Relaxed structures: BaZrO3

The amount of In in strained BaZrO3 was varied, by putting it in place of one Zr atom in cells of 30 and 20 atoms. In each cell the atoms and the lattice normal to the strained plane relaxed.

BaZrO3 (Cmmm), under +0.8% of biaxial strain in the (110) plane, relaxed in PBE (VASP):
{"group": "Cmmm", "cell": {"a": 5.948, "b": 6.027, "c": 4.262}, "sites": [["Ba", "2a", 0, 0, 0], ["O", "2b", 0, 0.5, 0], ["O", "4f", 0.25, 0.25, 0.5], ["Zr", "2c", 0, 0.5, 0.5]]}

In substituting for Zr in BaZrO3 (Cmmm), under +0.8% of biaxial strain in the (110) plane, 16.7% In, spin-polarized, relaxed in PBE (VASP):
{"group": "C2/m", "cell": {"a": 12.055, "b": 8.524, "c": 9.462, "beta": 108.59}, "sites": [["Ba", "4f", 0.25, 0.25, 0.5], ["Ba", "8j", 0.0823, 0.2475, 0.8293], ["In", "2c", 0, 0, 0.5], ["O", "2a", 0, 0, 0], ["O", "2b", 0, 0.5, 0], ["O", "4h", 0, 0.2566, 0.5], ["O", "4i", 0.0825, 0.5, 0.3317], ["O", "4i", 0.0863, 0, 0.3289], ["O", "4i", 0.1669, 0.5, 0.6675], ["O", "4i", 0.1716, 0, 0.672], ["O", "4i", 0.2487, 0.5, 0.9987], ["O", "8j", 0.1659, 0.2498, 0.1636], ["Zr", "2d", 0, 0.5, 0.5], ["Zr", "4i", 0.1665, 0, 0.1669], ["Zr", "4i", 0.1666, 0.5, 0.1657]]}

In substituting for Zr in BaZrO3 (Cmmm), under +0.8% of biaxial strain in the (110) plane, 25% In, spin-polarized, relaxed in PBE (VASP):
{"group": "Fmmm", "cell": {"a": 8.524, "b": 11.972, "c": 12.055}, "sites": [["Ba", "8d", 0.25, 0, 0.25], ["Ba", "8e", 0.25, 0.25, 0], ["In", "4a", 0, 0, 0], ["O", "8f", 0.25, 0.25, 0.25], ["O", "8g", 0.2435, 0, 0.5], ["O", "16m", 0, 0.1251, 0.375], ["O", "16m", 0, 0.128, 0.1283], ["Zr", "4b", 0, 0, 0.5], ["Zr", "8c", 0, 0.25, 0.25]]}
